Computed properties of Mg2CdPb (F-43m)

This crystal was derived from Li2CdPb (F-43m) by replacing Li by Mg.

Method
Structure relaxed by r2SCAN in the program VASP. Relaxed separately: PBEsol (Quantum ESPRESSO), the machine-learned potential PET-OMat-S and LAK (VASP).

Computing times, on virtual CPUs of a shared server
Method | k-points | One run
r2SCAN (VASP) | 9×9×9 | not given
r2SCAN (GPAW) | 9×9×9 | 2.7 min on 2 CPUs
PBEsol (Quantum ESPRESSO) | 9×9×9 | not given
LAK (VASP) | 9×9×9 | not given
PET-OMat-S | n/a | under 1 s on 1 CPU
One run is the wall time to compute the 4-atom cell from scratch, at fixed geometry with those k-points, plus any analysis of its bands, orbitals and charges, which differs between methods.

A machine-learned potential finds that this structure, once disturbed, distorts and gains at least 29 meV per atom. The density of states is a broadened average over interpolated bands, and can be 20% or more from the value at the Fermi level itself. The Fermi velocity is from interpolated bands, which at times puts it 10 to 20% too low.

Structure
{"space_group": "F-43m (No. 216)", "abc_angstrom": [7.312, 7.312, 7.312], "angles": [90, 90, 90], "sites": [["Mg", "4d", 0.25, 0.25, 0.75], ["Mg", "4b", 0, 0, 0.5], ["Cd", "4c", 0.25, 0.25, 0.25], ["Pb", "4a", 0, 0, 0]]}

Properties
Method | Formation energy (eV/atom) | Volume per atom (Å³) | Density of states at E_F (states/eV per atom) | Mean Fermi velocity (10⁵ m/s)
r2SCAN | 0.052 | 24.43 | 0.37 | 9.1
PBEsol | 0.020 | 23.89 | 0.40 | 8.5
PET-OMat-S | −0.011 | 25.17 | n/a | n/a
LAK | 0.130 | 25.97 | 0.36 | 9.1

It has no band gap in r2SCAN. With 12×12×12 k-points in place of 9×9×9, r2SCAN gives a mean Fermi velocity of 10.5 × 10⁵ m/s.

Stability
At 0 K, PET-OMat-S finds almost no stiffness against one strain. In r2SCAN it is unstable against its elements.